Relaxed structures: Na2AlScTe4

In Na2AlScTe4, a fraction x of the Te atoms was replaced by Se. Every composition used one cell of 16 atoms with 8 of these sites, and the atoms and the lattice relaxed.

Na2AlScTe4 (P2/m), relaxed in HSE06 (VASP):
{"group": "P2/m", "cell": {"a": 7.261, "b": 4.127, "c": 7.878, "beta": 107.71}, "sites": [["Al", "1f", 0, 0.5, 0.5], ["Na", "1a", 0, 0, 0], ["Na", "1e", 0.5, 0.5, 0], ["Sc", "1g", 0.5, 0, 0.5], ["Te", "2m", 0.2233, 0, 0.7065], ["Te", "2n", 0.2537, 0.5, 0.2834]]}

Na4Al2Sc2Te5Se3 (Cm), relaxed in PBEsol (VASP):
{"group": "Cm", "cell": {"a": 14.009, "b": 7.982, "c": 8.608, "beta": 122.14}, "sites": [["Al", "2a", 0.0031, 0, 0.5015], ["Al", "2a", 0.4922, 0, 0.4896], ["Na", "2a", 0.0172, 0.5, 0.0136], ["Na", "2a", 0.4706, 0.5, 0.9723], ["Na", "4b", 0.2492, 0.2499, 0.0143], ["Sc", "4b", 0.2512, 0.2572, 0.4946], ["Se", "2a", 0.2197, 0.5, 0.6852], ["Se", "2a", 0.2705, 0, 0.3011], ["Se", "2a", 0.2779, 0.5, 0.3011], ["Te", "2a", 0.2444, 0, 0.7267], ["Te", "4b", 0.006, 0.2487, 0.2795], ["Te", "4b", 0.4957, 0.2516, 0.7161]]}

Na4Al2Sc2Te5Se3 (Cm), relaxed in r2SCAN (VASP):
{"group": "Cm", "cell": {"a": 14.17, "b": 8.064, "c": 8.626, "beta": 122.43}, "sites": [["Al", "2a", 0.0007, 0, 0.5004], ["Al", "2a", 0.4925, 0, 0.4889], ["Na", "2a", 0.0126, 0.5, 0.01], ["Na", "2a", 0.4737, 0.5, 0.9738], ["Na", "4b", 0.2496, 0.2519, 0.0142], ["Sc", "4b", 0.2518, 0.257, 0.4959], ["Se", "2a", 0.2246, 0.5, 0.6905], ["Se", "2a", 0.2737, 0, 0.3018], ["Se", "2a", 0.2746, 0.5, 0.297], ["Te", "2a", 0.2404, 0, 0.7249], ["Te", "4b", 0.0059, 0.2478, 0.2794], ["Te", "4b", 0.4963, 0.25, 0.7168]]}

Na4Al2Sc2Te3Se5 (Cm), relaxed in PBEsol (VASP):
{"group": "Cm", "cell": {"a": 13.744, "b": 7.842, "c": 8.437, "beta": 122.22}, "sites": [["Al", "4b", 0.2479, 0.2454, 0.5015], ["Na", "2a", 0.0016, 0, 0.0078], ["Na", "2a", 0.4935, 0, 0.9918], ["Na", "4b", 0.2446, 0.2412, 0.9867], ["Sc", "2a", 0.0024, 0.5, 0.5075], ["Sc", "2a", 0.0076, 0, 0.5084], ["Se", "2a", 0.2428, 0, 0.7032], ["Se", "4b", 0.0227, 0.2511, 0.3015], ["Se", "4b", 0.4798, 0.2504, 0.7066], ["Te", "2a", 0.2492, 0.5, 0.7276], ["Te", "2a", 0.2562, 0, 0.2785], ["Te", "2a", 0.257, 0.5, 0.2826]]}

Na4Al2Sc2Te3Se5 (Cm), relaxed in r2SCAN (VASP):
{"group": "Cm", "cell": {"a": 13.874, "b": 7.91, "c": 8.443, "beta": 122.43}, "sites": [["Al", "4b", 0.247, 0.2452, 0.5005], ["Na", "2a", 0.0019, 0, 0.0079], ["Na", "2a", 0.4934, 0, 0.9921], ["Na", "4b", 0.2442, 0.2415, 0.9859], ["Sc", "2a", 0.0027, 0.5, 0.5082], ["Sc", "2a", 0.0069, 0, 0.5082], ["Se", "2a", 0.2429, 0, 0.7039], ["Se", "4b", 0.0228, 0.2508, 0.3003], ["Se", "4b", 0.4811, 0.25, 0.7093], ["Te", "2a", 0.2499, 0.5, 0.728], ["Te", "2a", 0.2559, 0, 0.2784], ["Te", "2a", 0.2564, 0.5, 0.2813]]}

Na2AlScTeSe3 (C2/m), relaxed in PBEsol (VASP):
{"group": "C2/m", "cell": {"a": 13.614, "b": 7.753, "c": 8.38, "beta": 122.39}, "sites": [["Al", "4f", 0.25, 0.25, 0.5], ["Na", "2a", 0, 0, 0], ["Na", "2b", 0, 0.5, 0], ["Na", "4e", 0.25, 0.25, 0], ["Sc", "2c", 0, 0, 0.5], ["Sc", "2d", 0, 0.5, 0.5], ["Se", "4i", 0.2397, 0, 0.698], ["Se", "8j", 0.0194, 0.2511, 0.293], ["Te", "4i", 0.2474, 0.5, 0.7273]]}

Na2AlScTeSe3 (C2/m), relaxed in r2SCAN (VASP):
{"group": "C2/m", "cell": {"a": 13.721, "b": 7.821, "c": 8.379, "beta": 122.58}, "sites": [["Al", "4f", 0.25, 0.25, 0.5], ["Na", "2a", 0, 0, 0], ["Na", "2b", 0, 0.5, 0], ["Na", "4e", 0.25, 0.25, 0], ["Sc", "2c", 0, 0, 0.5], ["Sc", "2d", 0, 0.5, 0.5], ["Se", "4i", 0.2401, 0, 0.6994], ["Se", "8j", 0.0191, 0.2511, 0.2913], ["Te", "4i", 0.2478, 0.5, 0.7277]]}

Na2AlScSe4 (P2/m), relaxed in HSE06 (VASP):
{"group": "P2/m", "cell": {"a": 6.685, "b": 3.821, "c": 7.263, "beta": 107.84}, "sites": [["Al", "1f", 0, 0.5, 0.5], ["Na", "1a", 0, 0, 0], ["Na", "1e", 0.5, 0.5, 0], ["Sc", "1g", 0.5, 0, 0.5], ["Se", "2m", 0.2223, 0, 0.706], ["Se", "2n", 0.2516, 0.5, 0.2854]]}

Na2AlScSe4 (P2/m), relaxed in PBEsol (VASP):
{"group": "P2/m", "cell": {"a": 6.653, "b": 3.799, "c": 7.229, "beta": 107.81}, "sites": [["Al", "1f", 0, 0.5, 0.5], ["Na", "1a", 0, 0, 0], ["Na", "1e", 0.5, 0.5, 0], ["Sc", "1g", 0.5, 0, 0.5], ["Se", "2m", 0.2235, 0, 0.7075], ["Se", "2n", 0.2526, 0.5, 0.2844]]}

Na2AlScSe4 (P2/m), relaxed in r2SCAN (VASP):
{"group": "P2/m", "cell": {"a": 6.697, "b": 3.829, "c": 7.215, "beta": 107.96}, "sites": [["Al", "1f", 0, 0.5, 0.5], ["Na", "1a", 0, 0, 0], ["Na", "1e", 0.5, 0.5, 0], ["Sc", "1g", 0.5, 0, 0.5], ["Se", "2m", 0.2235, 0, 0.7086], ["Se", "2n", 0.2513, 0.5, 0.2831]]}
